Computed properties of HfZrNb2O8 (P2)

This crystal was built from HfZrTi2O8 (P2; itself made from ZrTiO4 by substitution) by replacing Ti by Nb.

r2SCAN: meta-GGA DFT (VASP), gave the structure
MACE-MPA-0: machine-learned potential, relaxed for itself

Computing times, on virtual CPUs of a shared server
Method | k-points | One run
r2SCAN (VASP) | 7×6×7 | 3.5 min on 6 CPUs
TPSS (VASP) | 7×6×7 | 5.7 min on 4 CPUs
MACE-MPA-0 | n/a | under 1 s on 1 CPU
One run is the wall time to compute the 12-atom cell from scratch, at fixed geometry with those k-points, plus any analysis of its bands, orbitals and charges, which differs between methods.

The density of states is a broadened average over interpolated bands, and can be 20% or more from the value at the Fermi level itself.

Formation energy (eV/atom): r2SCAN gives −3.246, MACE-MPA-0 gives −3.053
Volume per atom (Å³): r2SCAN gives 12.11, MACE-MPA-0 gives 12.51
Bulk modulus (GPa): MACE-MPA-0 gives 190
Density of states within 0.4 eV of E_F (states/eV per atom): r2SCAN gives 0.45

It has no band gap in r2SCAN, and the states at the Fermi level are mainly Nb d.

At 0 K, MACE-MPA-0 finds no imaginary vibration in a supercell of 48 atoms.

The crystal is monoclinic (P2). Its primitive cell in POSCAR format:
HfZrNb2O8
1.0
-4.8214 0 0.0386
0 -5.7259 0
-0.0423 0 5.266
O Nb Zr Hf
8 2 1 1
Direct
0.2705 0.8862 0.1736
0.2254 0.1247 0.6664
0.7746 0.1247 0.3336
0.7295 0.8862 0.8264
0.7261 0.6312 0.3355
0.7811 0.3662 0.8349
0.2189 0.3662 0.1651
0.2739 0.6312 0.6645
0 0.0783 0
0.5 0.908 0.5
0.5 0.5852 0
0 0.4119 0.5